Cubic BaCaZr2O6 from first principles

BaCaZr2O6 was built from BaSrTi2O6 (I-42m; itself made from SrTiO3 by substitution) by replacing Sr by Ca, then replacing Ti by Zr.

Structure relaxed by PBE in the program ABINIT. Relaxed separately: the machine-learned potential SevenNet-0 and LDA (VASP).

Computing times, on virtual CPUs of a shared server
Method | k-points | One run
PBE (ABINIT) | 6×6×6 | 2.1 min on 12 CPUs
LDA (VASP) | 6×6×6 | not given
SevenNet-0 | n/a | under 1 s on 1 CPU
One run is the wall time to compute the 10-atom cell from scratch, at fixed geometry with those k-points, plus any analysis of its bands, orbitals and charges, which differs between methods.

A machine-learned potential finds that this structure, once disturbed, distorts and gains at least 59 meV per atom.

data_BaCaZr2O6
_symmetry_space_group_name_H-M 'Fm-3m'
_symmetry_Int_Tables_number 225
_cell_length_a 8.374
_cell_length_b 8.374
_cell_length_c 8.374
_cell_angle_alpha 90
_cell_angle_beta 90
_cell_angle_gamma 90
loop_
_atom_site_label
_atom_site_fract_x
_atom_site_fract_y
_atom_site_fract_z
O1 0 0.25 0.25
Zr1 0.25 0.25 0.25
Ca1 0 0 0
Ba1 0 0 0.5

Zr has 6 O at 2.09 Å.

Band gap (eV): PBE gives 3.23, LDA gives 3.19
Formation energy (eV/atom): PBE gives −3.165, SevenNet-0 gives −3.176, LDA gives −3.595
Volume per atom (Å³): PBE gives 14.68, SevenNet-0 gives 14.93, LDA gives 13.96
Bulk modulus (GPa): SevenNet-0 gives 156
Harmonic-mean electron mass (m_e): LDA gives 0.478
Harmonic-mean hole mass (m_e): LDA gives 1.19

In PBE the gap is direct; the valence edge is mainly O p; the conduction edge is mainly Zr d.

At 0 K, SevenNet-0 finds it unstable, with imaginary vibration at the zone centre (down to 176i cm⁻¹).